Relaxed structures: NiSe

In NiSe, one Ni atom in 16 was replaced by Fe or In. All runs used one cell of 32 atoms, in which the atoms and the lattice relaxed.

NiSe (P63/mmc), relaxed in LDA (Quantum ESPRESSO):
{"group": "P6_3/mmc", "cell": {"a": 3.621, "c": 5.043}, "sites": [["Ni", "2a", 0, 0, 0], ["Se", "2d", "1/3", "2/3", 0.75]]}

Fe substituting for Ni in NiSe (P63/mmc), 1 in 16, relaxed in LDA (Quantum ESPRESSO) (doubtful):
{"group": "P-3m1", "cell": {"a": 7.23, "c": 10.086}, "sites": [["Fe", "1a", 0, 0, 0], ["Ni", "1b", 0, 0, 0.5], ["Ni", "2c", 0, 0, 0.253], ["Ni", "3e", 0, 0.5, 0], ["Ni", "3f", 0, 0.5, 0.5], ["Ni", "6i", 0.0042, 0.5021, 0.7512], ["Se", "2d", "1/3", "2/3", 0.3732], ["Se", "2d", "1/3", "2/3", 0.8779], ["Se", "6i", 0.1635, 0.3271, 0.1233], ["Se", "6i", 0.1671, 0.3343, 0.6243]]}

In substituting for Ni in NiSe (P63/mmc), 1 in 16, relaxed in LDA (Quantum ESPRESSO):
{"group": "P-3m1", "cell": {"a": 7.349, "c": 10.162}, "sites": [["In", "1a", 0, 0, 0], ["Ni", "1b", 0, 0, 0.5], ["Ni", "2c", 0, 0, 0.253], ["Ni", "3e", 0, 0.5, 0], ["Ni", "3f", 0, 0.5, 0.5], ["Ni", "6i", 0.0085, 0.5042, 0.7462], ["Se", "2d", "1/3", "2/3", 0.3916], ["Se", "2d", "1/3", "2/3", 0.8779], ["Se", "6i", 0.1664, 0.3329, 0.6256], ["Se", "6i", 0.1784, 0.3568, 0.1382]]}
